Relaxed structures: CoAl3

Films of CoAl3 with (11-20) faces were cut to different thicknesses. Each has the bulk's composition, and bare surfaces. The in-plane lattice was held at the bulk's, and all atoms relaxed.

The (11-20) surface of CoAl3 (R-3m), 4.2 Å film, spin-polarized, relaxed in PBEsol (Quantum ESPRESSO):
12
Lattice="8.375 0.0021 0 -0.9396 4.7638 0 0 0 15.8074" pbc="T T F"
Al 4.188 0.001 6.416
Al 1.627 1.122 6.491
Al 5.808 3.644 6.491
Co -0.47 2.382 6.806
Co 0 0 7.904
Al 6.178 1.137 7.904
Al 3.718 2.383 7.904
Al 1.258 3.629 7.904
Co -0.47 2.382 9.001
Al 1.627 1.122 9.316
Al 5.808 3.644 9.316
Al 4.188 0.001 9.392

The (11-20) surface of CoAl3 (R-3m), 5.6 Å film, spin-polarized, relaxed in PBEsol (Quantum ESPRESSO):
16
Lattice="8.375 0.0021 0 -0.9396 4.7638 0 0 0 17.2111" pbc="T T F"
Al 4.188 0.001 6.407
Al 1.571 1.152 6.46
Al 5.865 3.613 6.46
Co -0.47 2.382 6.977
Al 3.718 2.383 7.791
Co 0 0 7.874
Al 6.207 1.108 7.908
Al 1.228 3.658 7.908
Al 1.698 1.276 9.303
Co -0.47 2.382 9.337
Al 5.737 3.49 9.303
Al 4.188 0.001 9.42
Co 0 0 10.234
Al 6.334 1.232 10.751
Al 3.718 2.383 10.804
Al 1.101 3.534 10.751

The (11-20) surface of CoAl3 (R-3m), 7.0 Å film, spin-polarized, relaxed in PBEsol (Quantum ESPRESSO):
20
Lattice="8.375 0.0021 0 -0.9396 4.7638 0 0 0 18.6147" pbc="T T F"
Al 4.188 0.001 6.443
Al 1.585 1.149 6.5
Al 5.85 3.617 6.5
Co -0.47 2.382 6.956
Al 3.718 2.383 7.811
Co 0 0 7.922
Al 6.204 1.134 7.897
Al 1.232 3.632 7.897
Al 4.188 0.001 9.307
Al 1.623 1.21 9.307
Co -0.47 2.382 9.307
Al 5.812 3.556 9.307
Co 0 0 10.693
Al 6.204 1.134 10.718
Al 1.232 3.632 10.718
Al 3.718 2.383 10.804
Co -0.47 2.382 11.659
Al 1.585 1.149 12.115
Al 5.85 3.617 12.115
Al 4.188 0.001 12.172

The (11-20) surface of CoAl3 (R-3m), 8.4 Å film, spin-polarized, relaxed in PBEsol (Quantum ESPRESSO):
24
Lattice="8.375 0.0021 0 -0.9396 4.7638 0 0 0 20.0184" pbc="T T F"
Al 4.188 0.001 6.51
Al 1.569 1.142 6.506
Al 5.866 3.624 6.506
Co -0.47 2.382 6.904
Al 3.718 2.383 7.802
Co 0 0 7.928
Al 6.237 1.162 7.915
Al 1.199 3.604 7.915
Al 4.188 0.001 9.342
Al 1.612 1.19 9.297
Al 5.824 3.575 9.297
Co -0.47 2.382 9.354
Co 0 0 10.665
Al 6.294 1.194 10.722
Al 3.718 2.383 10.677
Al 1.142 3.572 10.722
Al 1.669 1.222 12.103
Co -0.47 2.382 12.091
Al 5.767 3.544 12.103
Al 4.188 0.001 12.216
Co 0 0 13.114
Al 6.336 1.243 13.512
Al 3.718 2.383 13.509
Al 1.099 3.523 13.512
